Relaxed structures: Al5PSb4

In Al5PSb4 at 3 GPa, every Al atom was replaced by Ga or In. Each began in the structure of Al5PSb4, and the atoms and the lattice relaxed at 3 GPa within its symmetry.

Al5PSb4 (I-4), at 3 GPa, relaxed in r2SCAN (VASP):
{"group": "I-4", "cell": {"a": 9.395, "c": 5.947}, "sites": [["Al", "2d", 0, 0.5, 0.75], ["Al", "8g", 0.0923, 0.1859, 0.2744], ["P", "2b", 0, 0, 0.5], ["Sb", "8g", 0.1009, 0.7061, 0.0011]]}

Al5PSb4 (I-4), at 3 GPa, relaxed in mBEEF (VASP):
{"group": "I-4", "cell": {"a": 9.379, "c": 5.937}, "sites": [["Al", "2d", 0, 0.5, 0.75], ["Al", "8g", 0.0922, 0.186, 0.274], ["P", "2b", 0, 0, 0.5], ["Sb", "8g", 0.101, 0.7059, 0.0009]]}

Ga5PSb4 (I-4), at 3 GPa, relaxed in r2SCAN (VASP):
{"group": "I-4", "cell": {"a": 9.322, "c": 5.903}, "sites": [["Ga", "2d", 0, 0.5, 0.75], ["Ga", "8g", 0.0926, 0.1865, 0.2744], ["P", "2b", 0, 0, 0.5], ["Sb", "8g", 0.1006, 0.7059, 0.0005]]}

Ga5PSb4 (I-4), at 3 GPa, relaxed in PBEsol (VASP):
{"group": "I-4", "cell": {"a": 9.284, "c": 5.881}, "sites": [["Ga", "2d", 0, 0.5, 0.75], ["Ga", "8g", 0.0925, 0.1864, 0.2751], ["P", "2b", 0, 0, 0.5], ["Sb", "8g", 0.1005, 0.7063, 0.0007]]}

Ga5PSb4 (I-4), at 3 GPa, relaxed in HSE06 (VASP):
{"group": "I-4", "cell": {"a": 9.328, "c": 5.907}, "sites": [["Ga", "2d", 0, 0.5, 0.75], ["Ga", "8g", 0.0926, 0.1866, 0.2739], ["P", "2b", 0, 0, 0.5], ["Sb", "8g", 0.1007, 0.7058, 0.0005]]}

In5PSb4 (I-4), at 3 GPa, relaxed in r2SCAN (VASP):
{"group": "I-4", "cell": {"a": 9.961, "c": 6.307}, "sites": [["In", "2d", 0, 0.5, 0.75], ["In", "8g", 0.0935, 0.1881, 0.2726], ["P", "2b", 0, 0, 0.5], ["Sb", "8g", 0.1003, 0.7057, 0.0007]]}

In5PSb4 (I-4), at 3 GPa, relaxed in PBEsol (VASP):
{"group": "I-4", "cell": {"a": 9.902, "c": 6.272}, "sites": [["In", "2d", 0, 0.5, 0.75], ["In", "8g", 0.0936, 0.1882, 0.2733], ["P", "2b", 0, 0, 0.5], ["Sb", "8g", 0.1, 0.7061, 0.0007]]}

In5PSb4 (I-4), at 3 GPa, relaxed in mBEEF (VASP):
{"group": "I-4", "cell": {"a": 9.943, "c": 6.295}, "sites": [["In", "2d", 0, 0.5, 0.75], ["In", "8g", 0.0919, 0.1903, 0.272], ["P", "2b", 0, 0, 0.5], ["Sb", "8g", 0.101, 0.7058, 0.9982]]}

In5PSb4 (I-4), at 3 GPa, relaxed in HSE06 (VASP):
{"group": "I-4", "cell": {"a": 9.947, "c": 6.296}, "sites": [["In", "2d", 0, 0.5, 0.75], ["In", "8g", 0.0935, 0.1882, 0.2721], ["P", "2b", 0, 0, 0.5], ["Sb", "8g", 0.1003, 0.7056, 0.0007]]}
